Relaxed structures: Sr2Zn3InAl4

In Sr2Zn3InAl4, one Zn atom in 9 (4-fold site) was replaced by Li, Ni or Ga. All runs used one cell of 30 atoms, in which the atoms and the lattice relaxed.

Sr2Zn3InAl4 (C222), relaxed in r2SCAN:
{"group": "C222", "cell": {"a": 6.161, "b": 6.171, "c": 11.342}, "sites": [["Al", "2c", 0, 0.5, 0.5], ["Al", "2d", 0, 0, 0.5], ["Al", "4k", 0.25, 0.25, 0.145], ["In", "2b", 0, 0.5, 0], ["Sr", "4k", 0.25, 0.25, 0.7429], ["Zn", "2a", 0, 0, 0], ["Zn", "4k", 0.25, 0.25, 0.3692]]}

Sr2Zn3InAl4 (C222), relaxed in PBEsol:
{"group": "C222", "cell": {"a": 6.119, "b": 6.126, "c": 11.224}, "sites": [["Al", "2c", 0, 0.5, 0.5], ["Al", "2d", 0, 0, 0.5], ["Al", "4k", 0.25, 0.25, 0.1459], ["In", "2b", 0, 0.5, 0], ["Sr", "4k", 0.25, 0.25, 0.7431], ["Zn", "2a", 0, 0, 0], ["Zn", "4k", 0.25, 0.25, 0.3695]]}

Li substituting for Zn (4-fold site) in Sr2Zn3InAl4 (C222), 1 in 9, relaxed in r2SCAN:
{"group": "C222", "cell": {"a": 6.195, "b": 18.619, "c": 11.308}, "sites": [["Al", "2c", 0, 0.5, 0.5], ["Al", "2d", 0, 0, 0.5], ["Al", "4h", 0, 0.1674, 0.5], ["Al", "4h", 0, 0.3323, 0.5], ["Al", "4k", 0.25, 0.25, 0.858], ["Al", "8l", 0.2363, 0.4131, 0.1454], ["In", "2b", 0, 0.5, 0], ["In", "4g", 0, 0.1633, 0], ["Li", "2a", 0, 0, 0], ["Sr", "4k", 0.25, 0.25, 0.2563], ["Sr", "8l", 0.2471, 0.0836, 0.7411], ["Zn", "4g", 0, 0.3314, 0], ["Zn", "4k", 0.25, 0.25, 0.6314], ["Zn", "8l", 0.2488, 0.4166, 0.3703]]}

Li substituting for Zn (4-fold site) in Sr2Zn3InAl4 (C222), 1 in 9, relaxed in PBEsol:
{"group": "C222", "cell": {"a": 6.141, "b": 18.459, "c": 11.219}, "sites": [["Al", "2c", 0, 0.5, 0.5], ["Al", "2d", 0, 0, 0.5], ["Al", "4h", 0, 0.1675, 0.5], ["Al", "4h", 0, 0.3323, 0.5], ["Al", "4k", 0.25, 0.25, 0.8572], ["Al", "8l", 0.2371, 0.4135, 0.1465], ["In", "2b", 0, 0.5, 0], ["In", "4g", 0, 0.1632, 0], ["Li", "2a", 0, 0, 0], ["Sr", "4k", 0.25, 0.25, 0.2561], ["Sr", "8l", 0.2472, 0.0836, 0.741], ["Zn", "4g", 0, 0.3315, 0], ["Zn", "4k", 0.25, 0.25, 0.6318], ["Zn", "8l", 0.249, 0.4165, 0.3704]]}

Li substituting for Zn (4-fold site) in Sr2Zn3InAl4 (C222), 1 in 9, relaxed in HSE06:
{"group": "C222", "cell": {"a": 6.21, "b": 18.685, "c": 11.426}, "sites": [["Al", "2c", 0, 0.5, 0.5], ["Al", "2d", 0, 0, 0.5], ["Al", "4h", 0, 0.1673, 0.5], ["Al", "4h", 0, 0.3323, 0.5], ["Al", "4k", 0.25, 0.25, 0.8581], ["Al", "8l", 0.238, 0.4136, 0.1446], ["In", "2b", 0, 0.5, 0], ["In", "4g", 0, 0.1634, 0], ["Li", "2a", 0, 0, 0], ["Sr", "4k", 0.25, 0.25, 0.2555], ["Sr", "8l", 0.2479, 0.0836, 0.7418], ["Zn", "4g", 0, 0.3317, 0], ["Zn", "4k", 0.25, 0.25, 0.6325], ["Zn", "8l", 0.2491, 0.4168, 0.3687]]}

Ni substituting for Zn (4-fold site) in Sr2Zn3InAl4 (C222), 1 in 9, relaxed in r2SCAN:
{"group": "C222", "cell": {"a": 6.135, "b": 18.466, "c": 11.291}, "sites": [["Al", "2c", 0, 0.5, 0.5], ["Al", "2d", 0, 0, 0.5], ["Al", "4h", 0, 0.1667, 0.5], ["Al", "4h", 0, 0.3335, 0.5], ["Al", "4k", 0.25, 0.25, 0.8589], ["Al", "8l", 0.2251, 0.0743, 0.1403], ["In", "2b", 0, 0.5, 0], ["In", "4g", 0, 0.164, 0], ["Ni", "2a", 0, 0, 0], ["Sr", "4k", 0.25, 0.25, 0.2536], ["Sr", "8l", 0.2403, 0.4146, 0.743], ["Zn", "4g", 0, 0.3354, 0], ["Zn", "4k", 0.25, 0.25, 0.6317], ["Zn", "8l", 0.2473, 0.083, 0.3678]]}

Ni substituting for Zn (4-fold site) in Sr2Zn3InAl4 (C222), 1 in 9, relaxed in PBEsol:
{"group": "C222", "cell": {"a": 6.081, "b": 18.309, "c": 11.208}, "sites": [["Al", "2c", 0, 0.5, 0.5], ["Al", "2d", 0, 0, 0.5], ["Al", "4h", 0, 0.1669, 0.5], ["Al", "4h", 0, 0.3333, 0.5], ["Al", "4k", 0.25, 0.25, 0.8586], ["Al", "8l", 0.2243, 0.0738, 0.1419], ["In", "2b", 0, 0.5, 0], ["In", "4g", 0, 0.1635, 0], ["Ni", "2a", 0, 0, 0], ["Sr", "4k", 0.25, 0.25, 0.2533], ["Sr", "8l", 0.2399, 0.4144, 0.7428], ["Zn", "4g", 0, 0.336, 0], ["Zn", "4k", 0.25, 0.25, 0.6324], ["Zn", "8l", 0.2475, 0.0832, 0.3676]]}

Ni substituting for Zn (4-fold site) in Sr2Zn3InAl4 (C222), 1 in 9, relaxed in HSE06:
{"group": "C222", "cell": {"a": 6.154, "b": 18.531, "c": 11.41}, "sites": [["Al", "2c", 0, 0.5, 0.5], ["Al", "2d", 0, 0, 0.5], ["Al", "4h", 0, 0.1664, 0.5], ["Al", "4h", 0, 0.3341, 0.5], ["Al", "4k", 0.25, 0.25, 0.8588], ["Al", "8l", 0.2194, 0.0725, 0.1388], ["In", "2b", 0, 0.5, 0], ["In", "4g", 0, 0.1646, 0], ["Ni", "2a", 0, 0, 0], ["Sr", "4k", 0.25, 0.25, 0.2533], ["Sr", "8l", 0.2382, 0.4143, 0.744], ["Zn", "4g", 0, 0.3354, 0], ["Zn", "4k", 0.25, 0.25, 0.6326], ["Zn", "8l", 0.2462, 0.0829, 0.3655]]}

Ga substituting for Zn (4-fold site) in Sr2Zn3InAl4 (C222), 1 in 9, relaxed in r2SCAN:
{"group": "C222", "cell": {"a": 6.19, "b": 18.605, "c": 11.273}, "sites": [["Al", "2c", 0, 0.5, 0.5], ["Al", "2d", 0, 0, 0.5], ["Al", "4h", 0, 0.1663, 0.5], ["Al", "4h", 0, 0.334, 0.5], ["Al", "4k", 0.25, 0.25, 0.8539], ["Al", "8l", 0.2477, 0.4151, 0.1439], ["Ga", "2a", 0, 0, 0], ["In", "2b", 0, 0.5, 0], ["In", "4g", 0, 0.1687, 0], ["Sr", "4k", 0.25, 0.25, 0.2573], ["Sr", "8l", 0.2492, 0.0829, 0.7444], ["Zn", "4g", 0, 0.3326, 0], ["Zn", "4k", 0.25, 0.25, 0.6294], ["Zn", "8l", 0.2499, 0.0831, 0.3692]]}

Ga substituting for Zn (4-fold site) in Sr2Zn3InAl4 (C222), 1 in 9, relaxed in PBEsol:
{"group": "C222", "cell": {"a": 6.143, "b": 18.457, "c": 11.172}, "sites": [["Al", "2c", 0, 0.5, 0.5], ["Al", "2d", 0, 0, 0.5], ["Al", "4h", 0, 0.1662, 0.5], ["Al", "4h", 0, 0.334, 0.5], ["Al", "4k", 0.25, 0.25, 0.8527], ["Al", "8l", 0.2466, 0.4148, 0.1451], ["Ga", "2a", 0, 0, 0], ["In", "2b", 0, 0.5, 0], ["In", "4g", 0, 0.1687, 0], ["Sr", "4k", 0.25, 0.25, 0.2575], ["Sr", "8l", 0.2487, 0.0829, 0.7446], ["Zn", "4g", 0, 0.3325, 0], ["Zn", "4k", 0.25, 0.25, 0.629], ["Zn", "8l", 0.2499, 0.0831, 0.3694]]}

Ga substituting for Zn (4-fold site) in Sr2Zn3InAl4 (C222), 1 in 9, relaxed in HSE06:
{"group": "C222", "cell": {"a": 6.137, "b": 18.429, "c": 11.633}, "sites": [["Al", "2c", 0, 0.5, 0.5], ["Al", "2d", 0, 0, 0.5], ["Al", "4h", 0, 0.1666, 0.5], ["Al", "4h", 0, 0.3338, 0.5], ["Al", "4k", 0.25, 0.25, 0.8532], ["Al", "8l", 0.2491, 0.4157, 0.1449], ["Ga", "2a", 0, 0, 0], ["In", "2b", 0, 0.5, 0], ["In", "4g", 0, 0.1688, 0], ["Sr", "4k", 0.25, 0.25, 0.2571], ["Sr", "8l", 0.2498, 0.083, 0.7439], ["Zn", "4g", 0, 0.3332, 0], ["Zn", "4k", 0.25, 0.25, 0.6333], ["Zn", "8l", 0.2494, 0.0831, 0.3658]]}
